Relaxed structures: CdZnSe2

In CdZnSe2, every Zn atom was replaced by Mg or Hg. Each began in the structure of CdZnSe2, and the atoms and the lattice relaxed within its symmetry.

CdZnSe2 (P3m1), relaxed in PBEsol (VASP):
{"group": "P3m1", "cell": {"a": 4.128, "c": 6.838}, "sites": [["Cd", "1c", "2/3", "1/3", 0.0067], ["Se", "1a", 0, 0, 0.8555], ["Se", "1c", "2/3", "1/3", 0.3908], ["Zn", "1a", 0, 0, 0.4987]]}

CdZnSe2 (P3m1), relaxed in LDA (SIESTA):
{"group": "P3m1", "cell": {"a": 4.077, "c": 6.712}, "sites": [["Cd", "1c", "2/3", "1/3", 0.0064], ["Se", "1a", 0, 0, 0.8563], ["Se", "1c", "2/3", "1/3", 0.3922], ["Zn", "1a", 0, 0, 0.4969]]}
